Relaxed structures: YB2C2

One point defect at a time was put into YB2C2: B vacancy; C vacancy. The perfect cell has 40 atoms. Its lattice was held, and the atoms relaxed.

YB2C2 (P4/mbm), relaxed in r2SCAN (VASP):
{"group": "P4/mbm", "cell": {"a": 5.334, "c": 3.588}, "sites": [["B", "4h", 0.1364, 0.3636, 0.5], ["C", "4h", 0.1621, 0.6621, 0.5], ["Y", "2a", 0, 0, 0]]}

A neutral B vacancy in YB2C2 (P4/mbm), 40-atom cell, relaxed in r2SCAN (VASP):
{"group": "Imm2", "cell": {"a": 7.544, "b": 14.353, "c": 7.544}, "sites": [["B", "2a", 0, 0, 0.3689], ["B", "2a", 0, 0, 0.64], ["B", "2b", 0, 0.5, 0.6069], ["B", "4c", 0.1306, 0, 0.009], ["B", "4c", 0.1325, 0.5, 0.9901], ["B", "4d", 0, 0.2458, 0.639], ["B", "4d", 0, 0.2474, 0.3641], ["B", "8e", 0.1375, 0.2501, 0.0003], ["C", "2a", 0, 0, 0.1707], ["C", "2a", 0, 0, 0.8401], ["C", "2b", 0, 0.5, 0.1502], ["C", "2b", 0, 0.5, 0.82], ["C", "4c", 0.1639, 0, 0.5008], ["C", "4c", 0.1752, 0.5, 0.5042], ["C", "4d", 0, 0.2488, 0.8394], ["C", "4d", 0, 0.2495, 0.1628], ["C", "8e", 0.1616, 0.2483, 0.5012], ["Y", "8e", 0.2341, 0.3839, 0.2592], ["Y", "8e", 0.2465, 0.377, 0.7443]]}

A neutral B vacancy in YB2C2 (P4/mbm), 40-atom cell, relaxed in PBEsol (GPAW):
{"group": "Imm2", "cell": {"a": 7.531, "b": 13.99, "c": 7.531}, "sites": [["B", "2a", 0, 0, 0.369], ["B", "2a", 0, 0, 0.639], ["B", "2b", 0, 0.5, 0.6079], ["B", "4c", 0.13, 0, 0.0078], ["B", "4c", 0.1324, 0.5, 0.991], ["B", "4d", 0, 0.245, 0.6387], ["B", "4d", 0, 0.2466, 0.3646], ["B", "8e", 0.137, 0.2503, 0.0005], ["C", "2a", 0, 0, 0.1704], ["C", "2a", 0, 0, 0.8393], ["C", "2b", 0, 0.5, 0.1519], ["C", "2b", 0, 0.5, 0.8205], ["C", "4c", 0.1641, 0, 0.5009], ["C", "4c", 0.1749, 0.5, 0.5042], ["C", "4d", 0, 0.2488, 0.8392], ["C", "4d", 0, 0.2496, 0.1633], ["C", "8e", 0.1619, 0.2475, 0.5013], ["Y", "8e", 0.2353, 0.3828, 0.2588], ["Y", "8e", 0.2464, 0.3768, 0.7441]]}

A neutral C vacancy in YB2C2 (P4/mbm), 40-atom cell, relaxed in r2SCAN (VASP):
39
Lattice="-5.3341 5.3341 0 -5.3341 -5.3341 0 5.3341 0 7.1763" pbc="T T T"
Y -5.354 0.024 0.007
Y -0.001 -0.005 0.015
Y -7.987 2.657 0.007
Y -2.681 2.676 0.015
B -5.907 2.104 1.322
C -4.404 -3.544 1.819
B -4.601 -1.924 1.827
C -6.22 -1.727 1.819
C -3.53 -0.853 1.807
B -1.953 -0.709 1.807
B -3.385 0.724 1.807
C -1.788 0.889 1.806
B -0.71 1.967 1.814
C -3.607 4.404 1.783
B -3.38 -4.738 1.861
C -0.913 -1.801 1.851
B -7.414 -0.703 1.861
C -4.478 1.764 1.851
B -4.681 3.33 1.937
Y -2.698 -2.647 3.631
Y -5.324 -0.021 3.631
Y -0.013 -0.01 3.595
Y -2.686 2.664 3.595
C -1.812 -4.47 5.394
B -0.736 -3.394 5.383
B -4.616 -1.939 5.366
B 0.719 -1.939 5.375
C -0.875 -1.802 5.39
C -3.537 -0.861 5.384
C 1.792 -0.865 5.413
B -1.945 -0.723 5.385
B -3.4 0.732 5.385
B 1.93 0.729 5.402
C -1.807 0.87 5.363
C -4.479 1.802 5.39
C 0.859 1.807 5.378
B -0.735 1.941 5.369
C -0.87 3.536 5.378
B -1.948 4.607 5.402

A neutral C vacancy in YB2C2 (P4/mbm), 40-atom cell, relaxed in PBEsol (GPAW):
39
Lattice="-5.3256 5.3256 0 -5.3256 -5.3256 0 5.3256 0 6.9952" pbc="T T T"
Y -2.665 -2.666 0.004
Y -5.339 0.008 0.004
Y -0.003 -0.003 0.015
Y -2.676 2.669 0.015
B -5.902 2.096 1.293
C -3.595 4.404 1.734
B -3.374 -4.72 1.802
C -4.399 -3.54 1.775
B -4.6 -1.927 1.782
C -0.912 -1.797 1.797
C -6.212 -1.727 1.775
C -3.529 -0.857 1.765
B -7.393 -0.702 1.802
B -1.954 -0.706 1.763
B -3.378 0.719 1.763
C -1.786 0.887 1.761
C -4.47 1.761 1.797
B -0.707 1.965 1.765
B -4.671 3.327 1.884
Y -2.694 -2.64 3.543
Y -5.312 -0.021 3.543
Y -0.016 -0.002 3.507
Y -2.675 2.656 3.507
C -1.807 -4.46 5.243
B -4.611 -1.939 5.24
B 0.715 -1.938 5.234
C -3.534 -0.861 5.242
B -1.945 -0.72 5.248
B -3.392 0.728 5.248
C -1.804 0.868 5.226
B -0.732 -3.385 5.25
C -0.875 -1.797 5.254
C 1.789 -0.864 5.271
B 1.93 0.726 5.261
C -4.469 1.798 5.254
C 0.86 1.802 5.257
B -0.733 1.94 5.268
C -0.87 3.532 5.257
B -1.946 4.602 5.261
